Relaxed structures: Ca2SnSe3

In Ca2SnSe3, every Sn atom was replaced by Ge or Pb. Each began in the structure of Ca2SnSe3, and the atoms and the lattice relaxed within its symmetry.

Ca2SnSe3 (P-3m1), relaxed in PBEsol (VASP):
{"group": "P-3m1", "cell": {"a": 4.175, "c": 10.338}, "sites": [["Ca", "2d", "1/3", "2/3", 0.3367], ["Se", "1b", 0, 0, 0.5], ["Se", "2d", "1/3", "2/3", 0.8269], ["Sn", "1a", 0, 0, 0]]}

Ca2SnSe3 (P-3m1), relaxed in WC (GPAW):
{"group": "P-3m1", "cell": {"a": 4.176, "c": 10.336}, "sites": [["Ca", "2d", "1/3", "2/3", 0.3366], ["Se", "1b", 0, 0, 0.5], ["Se", "2d", "1/3", "2/3", 0.8271], ["Sn", "1a", 0, 0, 0]]}

Ca2SnSe3 (P-3m1), relaxed in OFR2 (VASP):
{"group": "P-3m1", "cell": {"a": 4.174, "c": 10.331}, "sites": [["Ca", "2d", "1/3", "2/3", 0.3367], ["Se", "1b", 0, 0, 0.5], ["Se", "2d", "1/3", "2/3", 0.8264], ["Sn", "1a", 0, 0, 0]]}

Ca2GeSe3 (P-3m1), relaxed in PBEsol (VASP):
{"group": "P-3m1", "cell": {"a": 4.091, "c": 10.067}, "sites": [["Ca", "2d", "1/3", "2/3", 0.3297], ["Ge", "1a", 0, 0, 0], ["Se", "1b", 0, 0, 0.5], ["Se", "2d", "1/3", "2/3", 0.8428]]}

Ca2GeSe3 (P-3m1), relaxed in WC (GPAW):
{"group": "P-3m1", "cell": {"a": 4.092, "c": 10.069}, "sites": [["Ca", "2d", "1/3", "2/3", 0.3296], ["Ge", "1a", 0, 0, 0], ["Se", "1b", 0, 0, 0.5], ["Se", "2d", "1/3", "2/3", 0.843]]}

Ca2GeSe3 (P-3m1), relaxed in OFR2 (VASP):
{"group": "P-3m1", "cell": {"a": 4.09, "c": 10.056}, "sites": [["Ca", "2d", "1/3", "2/3", 0.3298], ["Ge", "1a", 0, 0, 0], ["Se", "1b", 0, 0, 0.5], ["Se", "2d", "1/3", "2/3", 0.842]]}

Ca2GeSe3 (P-3m1), relaxed in HSE06 (VASP):
{"group": "P-3m1", "cell": {"a": 4.138, "c": 10.161}, "sites": [["Ca", "2d", "1/3", "2/3", 0.3294], ["Ge", "1a", 0, 0, 0], ["Se", "1b", 0, 0, 0.5], ["Se", "2d", "1/3", "2/3", 0.8429]]}

Ca2PbSe3 (P-3m1), relaxed in PBEsol (VASP):
{"group": "P-3m1", "cell": {"a": 4.204, "c": 10.401}, "sites": [["Ca", "2d", "1/3", "2/3", 0.3383], ["Pb", "1a", 0, 0, 0], ["Se", "1b", 0, 0, 0.5], ["Se", "2d", "1/3", "2/3", 0.8218]]}

Ca2PbSe3 (P-3m1), relaxed in WC (GPAW):
{"group": "P-3m1", "cell": {"a": 4.204, "c": 10.399}, "sites": [["Ca", "2d", "1/3", "2/3", 0.3382], ["Pb", "1a", 0, 0, 0], ["Se", "1b", 0, 0, 0.5], ["Se", "2d", "1/3", "2/3", 0.822]]}

Ca2PbSe3 (P-3m1), relaxed in OFR2 (VASP):
{"group": "P-3m1", "cell": {"a": 4.201, "c": 10.397}, "sites": [["Ca", "2d", "1/3", "2/3", 0.3384], ["Pb", "1a", 0, 0, 0], ["Se", "1b", 0, 0, 0.5], ["Se", "2d", "1/3", "2/3", 0.8215]]}

Ca2PbSe3 (P-3m1), relaxed in HSE06 (VASP):
{"group": "P-3m1", "cell": {"a": 4.253, "c": 10.503}, "sites": [["Ca", "2d", "1/3", "2/3", 0.3379], ["Pb", "1a", 0, 0, 0], ["Se", "1b", 0, 0, 0.5], ["Se", "2d", "1/3", "2/3", 0.8226]]}

Ca2GeSe3 (P-3m1), held on the lattice of Ca2SnSe3, relaxed in r2SCAN (VASP):
{"group": "P-3m1", "cell": {"a": 4.225, "c": 10.443}, "sites": [["Ca", "2d", "1/3", "2/3", 0.3296], ["Ge", "1a", 0, 0, 0], ["Se", "1b", 0, 0, 0.5], ["Se", "2d", "1/3", "2/3", 0.8421]]}

Ca2GeSe3 (P-3m1), held on the lattice of Ca2SnSe3, relaxed in PBEsol (VASP):
{"group": "P-3m1", "cell": {"a": 4.175, "c": 10.339}, "sites": [["Ca", "2d", "1/3", "2/3", 0.3295], ["Ge", "1a", 0, 0, 0], ["Se", "1b", 0, 0, 0.5], ["Se", "2d", "1/3", "2/3", 0.843]]}

Ca2GeSe3 (P-3m1), held on the lattice of Ca2SnSe3, relaxed in WC (GPAW):
{"group": "P-3m1", "cell": {"a": 4.176, "c": 10.336}, "sites": [["Ca", "2d", "1/3", "2/3", 0.3294], ["Ge", "1a", 0, 0, 0], ["Se", "1b", 0, 0, 0.5], ["Se", "2d", "1/3", "2/3", 0.8433]]}

Ca2GeSe3 (P-3m1), held on the lattice of Ca2SnSe3, relaxed in OFR2 (VASP):
{"group": "P-3m1", "cell": {"a": 4.174, "c": 10.33}, "sites": [["Ca", "2d", "1/3", "2/3", 0.3298], ["Ge", "1a", 0, 0, 0], ["Se", "1b", 0, 0, 0.5], ["Se", "2d", "1/3", "2/3", 0.842]]}

Ca2GeSe3 (P-3m1), held on the lattice of Ca2SnSe3, relaxed in HSE06 (VASP):
{"group": "P-3m1", "cell": {"a": 4.225, "c": 10.433}, "sites": [["Ca", "2d", "1/3", "2/3", 0.3293], ["Ge", "1a", 0, 0, 0], ["Se", "1b", 0, 0, 0.5], ["Se", "2d", "1/3", "2/3", 0.8429]]}
